Relaxed structures: HfZrCN

In HfZrCN, every Zr atom was replaced by Ti or Ta. Each began in the structure of HfZrCN, and the atoms and the lattice relaxed within its symmetry.

HfTaCN (P4/mmm), relaxed in PBE (CP2K):
{"group": "P4/mmm", "cell": {"a": 3.171, "c": 4.52}, "sites": [["C", "1b", 0, 0, 0.5], ["Hf", "1a", 0, 0, 0], ["N", "1c", 0.5, 0.5, 0], ["Ta", "1d", 0.5, 0.5, 0.5]]}

HfTiCN (P4/mmm), held on the lattice of HfZrCN, relaxed in r2SCAN (our DFT code):
{"group": "P4/mmm", "cell": {"a": 3.268, "c": 4.608}, "sites": [["C", "1b", 0, 0, 0.5], ["Hf", "1a", 0, 0, 0], ["N", "1c", 0.5, 0.5, 0], ["Ti", "1d", 0.5, 0.5, 0.5]]}

HfTiCN (P4/mmm), held on the lattice of HfZrCN, relaxed in PBE (CP2K):
{"group": "P4/mmm", "cell": {"a": 3.273, "c": 4.622}, "sites": [["C", "1b", 0, 0, 0.5], ["Hf", "1a", 0, 0, 0], ["N", "1c", 0.5, 0.5, 0], ["Ti", "1d", 0.5, 0.5, 0.5]]}
